Relaxed structures: Ni2Pd4Cu3In3

Hydrostatic pressure was applied to Ni2Pd4Cu3In3. The atoms and the lattice relaxed at each pressure.

Ni2Pd4Cu3In3 (P3m1), at 3 GPa, relaxed in r2SCAN (VASP):
{"group": "P3m1", "cell": {"a": 4.338, "c": 10.623}, "sites": [["Cu", "1b", "1/3", "2/3", 0.5032], ["Cu", "1c", "2/3", "1/3", 0.418], ["Cu", "1c", "2/3", "1/3", 0.9119], ["In", "1a", 0, 0, 0.3241], ["In", "1b", "1/3", "2/3", 0.0066], ["In", "1c", "2/3", "1/3", 0.6691], ["Ni", "1a", 0, 0, 0.0714], ["Ni", "1a", 0, 0, 0.8442], ["Pd", "1a", 0, 0, 0.5776], ["Pd", "1b", "1/3", "2/3", 0.2619], ["Pd", "1b", "1/3", "2/3", 0.7564], ["Pd", "1c", "2/3", "1/3", 0.1554]]}

Ni2Pd4Cu3In3 (P3m1), at 3 GPa, relaxed in PBEsol (VASP):
{"group": "P3m1", "cell": {"a": 4.311, "c": 10.548}, "sites": [["Cu", "1b", "1/3", "2/3", 0.5029], ["Cu", "1c", "2/3", "1/3", 0.4175], ["Cu", "1c", "2/3", "1/3", 0.9117], ["In", "1a", 0, 0, 0.3249], ["In", "1b", "1/3", "2/3", 0.0062], ["In", "1c", "2/3", "1/3", 0.6688], ["Ni", "1a", 0, 0, 0.0729], ["Ni", "1a", 0, 0, 0.8439], ["Pd", "1a", 0, 0, 0.5787], ["Pd", "1b", "1/3", "2/3", 0.2608], ["Pd", "1b", "1/3", "2/3", 0.7557], ["Pd", "1c", "2/3", "1/3", 0.1559]]}

Ni2Pd4Cu3In3 (P3m1), at 6 GPa, relaxed in r2SCAN (VASP):
{"group": "P3m1", "cell": {"a": 4.313, "c": 10.559}, "sites": [["Cu", "1b", "1/3", "2/3", 0.503], ["Cu", "1c", "2/3", "1/3", 0.418], ["Cu", "1c", "2/3", "1/3", 0.9118], ["In", "1a", 0, 0, 0.3246], ["In", "1b", "1/3", "2/3", 0.0062], ["In", "1c", "2/3", "1/3", 0.669], ["Ni", "1a", 0, 0, 0.0719], ["Ni", "1a", 0, 0, 0.8442], ["Pd", "1a", 0, 0, 0.578], ["Pd", "1b", "1/3", "2/3", 0.2616], ["Pd", "1b", "1/3", "2/3", 0.7561], ["Pd", "1c", "2/3", "1/3", 0.1556]]}

Ni2Pd4Cu3In3 (P3m1), at 6 GPa, relaxed in PBEsol (VASP):
{"group": "P3m1", "cell": {"a": 4.288, "c": 10.488}, "sites": [["Cu", "1b", "1/3", "2/3", 0.5026], ["Cu", "1c", "2/3", "1/3", 0.4177], ["Cu", "1c", "2/3", "1/3", 0.9116], ["In", "1a", 0, 0, 0.3254], ["In", "1b", "1/3", "2/3", 0.0058], ["In", "1c", "2/3", "1/3", 0.6687], ["Ni", "1a", 0, 0, 0.0734], ["Ni", "1a", 0, 0, 0.844], ["Pd", "1a", 0, 0, 0.579], ["Pd", "1b", "1/3", "2/3", 0.2605], ["Pd", "1b", "1/3", "2/3", 0.7554], ["Pd", "1c", "2/3", "1/3", 0.156]]}

Ni2Pd4Cu3In3 (P3m1), at 9 GPa, relaxed in r2SCAN (VASP):
{"group": "P3m1", "cell": {"a": 4.291, "c": 10.501}, "sites": [["Cu", "1b", "1/3", "2/3", 0.5029], ["Cu", "1c", "2/3", "1/3", 0.4179], ["Cu", "1c", "2/3", "1/3", 0.9116], ["In", "1a", 0, 0, 0.3251], ["In", "1b", "1/3", "2/3", 0.006], ["In", "1c", "2/3", "1/3", 0.6688], ["Ni", "1a", 0, 0, 0.0724], ["Ni", "1a", 0, 0, 0.8442], ["Pd", "1a", 0, 0, 0.5784], ["Pd", "1b", "1/3", "2/3", 0.2613], ["Pd", "1b", "1/3", "2/3", 0.7559], ["Pd", "1c", "2/3", "1/3", 0.1556]]}

Ni2Pd4Cu3In3 (P3m1), at 9 GPa, relaxed in PBEsol (VASP):
{"group": "P3m1", "cell": {"a": 4.266, "c": 10.434}, "sites": [["Cu", "1b", "1/3", "2/3", 0.5024], ["Cu", "1c", "2/3", "1/3", 0.4178], ["Cu", "1c", "2/3", "1/3", 0.9115], ["In", "1a", 0, 0, 0.3258], ["In", "1b", "1/3", "2/3", 0.0055], ["In", "1c", "2/3", "1/3", 0.6686], ["Ni", "1a", 0, 0, 0.0737], ["Ni", "1a", 0, 0, 0.844], ["Pd", "1a", 0, 0, 0.5792], ["Pd", "1b", "1/3", "2/3", 0.2603], ["Pd", "1b", "1/3", "2/3", 0.7552], ["Pd", "1c", "2/3", "1/3", 0.1561]]}
